Relaxed structures from a DFT study of V on Mg's site in MgO (Fm-3m); neutral

They can include metastable forms, forms that only their symmetry keeps from distorting, and reference structures, such as a clean host or a free molecule. Many lattices were held, and may come from another functional.

A supercell with the defect (31 Mg, 32 O and 1 V atoms, net moment 3 μB), relaxed in r2SCAN:
64
Lattice="0 8.3859 0 -8.3859 0 0 0 0 8.3859" pbc="T T T"
O -6.249 0 0
Mg -4.193 0 0
O -2.136 0 0
V 0 0 0
Mg -6.285 2.1 0
O -4.193 2.1 0
Mg -2.1 2.1 0
O 0 2.136 0
O -6.285 4.193 0
Mg -4.193 4.193 0
O -2.1 4.193 0
Mg 0 4.193 0
O 0 6.249 0
Mg -6.286 6.286 0
O -4.193 6.285 0
Mg -2.1 6.286 0
Mg -6.286 0 2.1
O -4.193 0 2.1
Mg -2.1 0 2.1
O 0 0 2.136
O -6.291 2.095 2.095
Mg -4.193 2.096 2.096
O -2.095 2.095 2.095
Mg 0 2.1 2.1
Mg -6.289 4.193 2.096
O -4.193 4.193 2.098
Mg -2.096 4.193 2.096
O 0 4.193 2.1
O -6.291 6.291 2.095
Mg -4.193 6.289 2.096
O -2.095 6.291 2.095
Mg 0 6.286 2.1
O -6.285 0 4.193
Mg -4.193 0 4.193
O -2.1 0 4.193
Mg 0 0 4.193
Mg -6.289 2.096 4.193
O -4.193 2.097 4.193
Mg -2.096 2.096 4.193
O 0 2.1 4.193
O -6.288 4.193 4.193
Mg -4.193 4.193 4.193
O -2.098 4.193 4.193
Mg 0 4.193 4.193
Mg -6.289 6.289 4.193
O -4.193 6.288 4.193
Mg -2.096 6.289 4.193
O 0 6.285 4.193
O 0 0 6.249
Mg -6.286 0 6.286
O -4.193 0 6.286
Mg -2.1 0 6.286
O -6.291 2.095 6.291
Mg -4.193 2.096 6.289
O -2.095 2.095 6.291
Mg 0 2.1 6.286
Mg -6.289 4.193 6.289
O -4.193 4.193 6.288
Mg -2.096 4.193 6.289
O 0 4.193 6.286
O -6.291 6.291 6.291
Mg -4.193 6.289 6.289
O -2.095 6.291 6.291
Mg 0 6.286 6.286

A supercell with the defect (107 Mg, 108 O and 1 V atoms, net moment 3 μB), relaxed in r2SCAN:
216
Lattice="0 12.5789 0 -12.5789 0 0 0 0 12.5789" pbc="T T T"
O -10.44 0 0
Mg -8.375 0 0
O -6.289 0 0
Mg -4.204 0 0
O -2.138 0 0
V 0 0 0
Mg -10.478 2.1 0
O -8.382 2.099 0
Mg -6.289 2.099 0
O -4.196 2.099 0
Mg -2.1 2.1 0
O 0 2.139 0
O -10.479 4.196 0
Mg -8.384 4.194 0
O -6.289 4.194 0
Mg -4.194 4.194 0
O -2.099 4.196 0
Mg 0 4.204 0
Mg -10.479 6.289 0
O -8.384 6.289 0
Mg -6.289 6.289 0
O -4.195 6.289 0
Mg -2.099 6.289 0
O 0 6.289 0
O -10.479 8.382 0
Mg -8.384 8.385 0
O -6.289 8.384 0
Mg -4.194 8.384 0
O -2.099 8.382 0
Mg 0 8.375 0
O 0 10.44 0
Mg -10.478 10.479 0
O -8.382 10.479 0
Mg -6.289 10.479 0
O -4.196 10.479 0
Mg -2.1 10.478 0
Mg -10.479 0 2.1
O -8.382 0 2.099
Mg -6.289 0 2.099
O -4.196 0 2.099
Mg -2.1 0 2.1
O 0 0 2.139
O -10.483 2.095 2.095
Mg -8.385 2.097 2.097
O -6.289 2.097 2.097
Mg -4.194 2.097 2.097
O -2.095 2.095 2.095
Mg 0 2.1 2.1
Mg -10.482 4.194 2.097
O -8.386 4.193 2.097
Mg -6.289 4.193 2.097
O -4.193 4.193 2.097
Mg -2.097 4.194 2.097
O 0 4.196 2.099
O -10.482 6.289 2.097
Mg -8.385 6.289 2.097
O -6.289 6.289 2.097
Mg -4.193 6.289 2.097
O -2.097 6.289 2.097
Mg 0 6.289 2.099
Mg -10.482 8.385 2.097
O -8.386 8.386 2.097
Mg -6.289 8.385 2.097
O -4.193 8.386 2.097
Mg -2.097 8.385 2.097
O 0 8.382 2.099
O -10.483 10.483 2.095
Mg -8.385 10.482 2.097
O -6.289 10.482 2.097
Mg -4.194 10.482 2.097
O -2.095 10.483 2.095
Mg 0 10.479 2.1
O -10.479 0 4.196
Mg -8.384 0 4.194
O -6.289 0 4.195
Mg -4.194 0 4.194
O -2.099 0 4.197
Mg 0 0 4.204
Mg -10.482 2.097 4.194
O -8.386 2.097 4.193
Mg -6.289 2.097 4.193
O -4.193 2.097 4.193
Mg -2.097 2.097 4.194
O 0 2.099 4.197
O -10.482 4.193 4.193
Mg -8.386 4.193 4.193
O -6.289 4.193 4.193
Mg -4.193 4.193 4.193
O -2.097 4.193 4.193
Mg 0 4.194 4.194
Mg -10.482 6.289 4.193
O -8.386 6.289 4.193
Mg -6.289 6.289 4.193
O -4.193 6.289 4.193
Mg -2.097 6.289 4.193
O 0 6.289 4.195
O -10.482 8.386 4.193
Mg -8.386 8.386 4.193
O -6.289 8.386 4.193
Mg -4.193 8.386 4.193
O -2.097 8.386 4.193
Mg 0 8.385 4.194
Mg -10.482 10.482 4.194
O -8.386 10.482 4.193
Mg -6.289 10.482 4.193
O -4.193 10.482 4.193
Mg -2.097 10.482 4.194
O 0 10.479 4.196
Mg -10.479 0 6.289
O -8.384 0 6.289
Mg -6.289 0 6.289
O -4.195 0 6.289
Mg -2.099 0 6.289
O 0 0 6.289
O -10.482 2.097 6.289
Mg -8.385 2.097 6.289
O -6.289 2.097 6.289
Mg -4.193 2.097 6.289
O -2.097 2.097 6.289
Mg 0 2.099 6.289
Mg -10.482 4.193 6.289
O -8.386 4.193 6.289
Mg -6.289 4.193 6.289
O -4.193 4.193 6.289
Mg -2.097 4.193 6.289
O 0 4.194 6.289
O -10.482 6.289 6.289
Mg -8.385 6.289 6.289
O -6.289 6.289 6.289
Mg -4.193 6.289 6.289
O -2.097 6.289 6.289
Mg 0 6.289 6.289
Mg -10.482 8.385 6.289
O -8.386 8.386 6.289
Mg -6.289 8.386 6.289
O -4.193 8.386 6.289
Mg -2.097 8.385 6.289
O 0 8.384 6.289
O -10.482 10.482 6.289
Mg -8.385 10.482 6.289
O -6.289 10.482 6.289
Mg -4.193 10.482 6.289
O -2.097 10.482 6.289
Mg 0 10.479 6.289
O -10.479 0 8.382
Mg -8.384 0 8.385
O -6.289 0 8.384
Mg -4.194 0 8.385
O -2.099 0 8.382
Mg 0 0 8.375
Mg -10.482 2.097 8.385
O -8.386 2.097 8.386
Mg -6.289 2.097 8.385
O -4.193 2.097 8.386
Mg -2.097 2.097 8.385
O 0 2.099 8.382
O -10.482 4.193 8.386
Mg -8.386 4.193 8.386
O -6.289 4.193 8.386
Mg -4.193 4.193 8.386
O -2.097 4.193 8.386
Mg 0 4.194 8.385
Mg -10.482 6.289 8.385
O -8.386 6.289 8.386
Mg -6.289 6.289 8.386
O -4.193 6.289 8.386
Mg -2.097 6.289 8.385
O 0 6.289 8.384
O -10.482 8.386 8.386
Mg -8.386 8.386 8.386
O -6.289 8.386 8.386
Mg -4.193 8.386 8.386
O -2.097 8.386 8.386
Mg 0 8.384 8.384
Mg -10.482 10.482 8.385
O -8.386 10.482 8.386
Mg -6.289 10.482 8.385
O -4.193 10.482 8.386
Mg -2.097 10.482 8.385
O 0 10.479 8.382
O 0 0 10.44
Mg -10.478 0 10.479
O -8.382 0 10.48
Mg -6.289 0 10.479
O -4.196 0 10.479
Mg -2.1 0 10.478
O -10.483 2.095 10.483
Mg -8.385 2.097 10.482
O -6.289 2.097 10.482
Mg -4.194 2.097 10.482
O -2.095 2.095 10.483
Mg 0 2.1 10.479
Mg -10.482 4.194 10.482
O -8.386 4.193 10.482
Mg -6.289 4.193 10.482
O -4.193 4.193 10.482
Mg -2.097 4.194 10.482
O 0 4.196 10.48
O -10.482 6.289 10.482
Mg -8.385 6.289 10.482
O -6.289 6.289 10.482
Mg -4.193 6.289 10.482
O -2.097 6.289 10.482
Mg 0 6.289 10.479
Mg -10.482 8.385 10.482
O -8.386 8.386 10.482
Mg -6.289 8.385 10.482
O -4.193 8.386 10.482
Mg -2.097 8.385 10.482
O 0 8.382 10.479
O -10.483 10.483 10.483
Mg -8.385 10.482 10.482
O -6.289 10.482 10.482
Mg -4.194 10.482 10.482
O -2.095 10.483 10.483
Mg 0 10.478 10.478

A supercell with the defect (31 Mg, 32 O and 1 V atoms, net moment 3 μB), relaxed in HSE06 with r2SCAN's correction to the forces for the k-mesh:
64
Lattice="0 8.3936 0 -8.3936 0 0 0 0 8.3936" pbc="T T T"
O -6.258 0 0
Mg -4.197 0 0
O -2.135 0 0
V 0 0 0
Mg -6.291 2.102 0
O -4.197 2.102 0
Mg -2.102 2.102 0
O 0 2.135 0
O -6.291 4.197 0
Mg -4.197 4.197 0
O -2.102 4.197 0
Mg 0 4.197 0
Mg -6.291 6.291 0
O -4.197 6.291 0
Mg -2.102 6.291 0
O 0 6.258 0
Mg -6.291 0 2.102
O -4.197 0 2.102
Mg -2.102 0 2.102
O 0 0 2.135
O -6.296 2.097 2.097
Mg -4.197 2.098 2.098
O -2.097 2.097 2.097
Mg 0 2.102 2.102
Mg -6.295 4.197 2.098
O -4.197 4.197 2.099
Mg -2.098 4.197 2.098
O 0 4.197 2.102
O -6.296 6.296 2.097
Mg -4.197 6.295 2.098
O -2.097 6.296 2.097
Mg 0 6.291 2.102
O -6.291 0 4.197
Mg -4.197 0 4.197
O -2.102 0 4.197
Mg 0 0 4.197
Mg -6.295 2.098 4.197
O -4.197 2.099 4.197
Mg -2.098 2.098 4.197
O 0 2.102 4.197
O -6.294 4.197 4.197
Mg -4.197 4.197 4.197
O -2.099 4.197 4.197
Mg 0 4.197 4.197
Mg -6.295 6.295 4.197
O -4.197 6.294 4.197
Mg -2.098 6.295 4.197
O 0 6.291 4.197
Mg -6.291 0 6.291
O -4.197 0 6.291
Mg -2.102 0 6.291
O 0 0 6.258
O -6.296 2.097 6.297
Mg -4.197 2.098 6.295
O -2.097 2.097 6.297
Mg 0 2.102 6.291
Mg -6.295 4.197 6.295
O -4.197 4.197 6.294
Mg -2.098 4.197 6.295
O 0 4.197 6.291
O -6.296 6.296 6.297
Mg -4.197 6.295 6.295
O -2.097 6.296 6.297
Mg 0 6.291 6.291

A supercell with the defect (31 Mg, 32 O and 1 V atoms, net moment 3 μB), relaxed in PBEsol with r2SCAN's correction to the forces for the k-mesh:
64
Lattice="0 8.4158 0 -8.4158 0 0 0 0 8.4158" pbc="T T T"
O -6.283 0 0
Mg -4.208 0 0
O -2.132 0 0
V 0 0 0
Mg -6.311 2.104 0
O -4.208 2.105 0
Mg -2.104 2.104 0
O 0 2.133 0
O -6.31 4.208 0
Mg -4.208 4.208 0
O -2.105 4.208 0
Mg 0 4.208 0
Mg -6.311 6.311 0
O -4.208 6.31 0
Mg -2.104 6.311 0
O 0 6.283 0
Mg -6.311 0 2.104
O -4.208 0 2.106
Mg -2.104 0 2.104
O 0 0 2.133
O -6.313 2.102 2.102
Mg -4.208 2.103 2.104
O -2.102 2.102 2.102
Mg 0 2.104 2.104
Mg -6.312 4.208 2.104
O -4.208 4.208 2.105
Mg -2.103 4.208 2.104
O 0 4.208 2.106
O -6.313 6.313 2.102
Mg -4.208 6.312 2.104
O -2.102 6.313 2.102
Mg 0 6.311 2.104
O -6.31 0 4.208
Mg -4.208 0 4.208
O -2.105 0 4.208
Mg 0 0 4.208
Mg -6.312 2.103 4.208
O -4.208 2.104 4.208
Mg -2.103 2.103 4.208
O 0 2.105 4.208
O -6.311 4.208 4.208
Mg -4.208 4.208 4.208
O -2.104 4.208 4.208
Mg 0 4.208 4.208
Mg -6.312 6.312 4.208
O -4.208 6.311 4.208
Mg -2.103 6.312 4.208
O 0 6.31 4.208
Mg -6.311 0 6.312
O -4.208 0 6.31
Mg -2.104 0 6.311
O 0 0 6.283
O -6.313 2.102 6.313
Mg -4.208 2.103 6.312
O -2.102 2.102 6.313
Mg 0 2.104 6.312
Mg -6.312 4.208 6.312
O -4.208 4.208 6.311
Mg -2.103 4.208 6.312
O 0 4.208 6.31
O -6.313 6.313 6.313
Mg -4.208 6.312 6.312
O -2.102 6.313 6.313
Mg 0 6.311 6.311
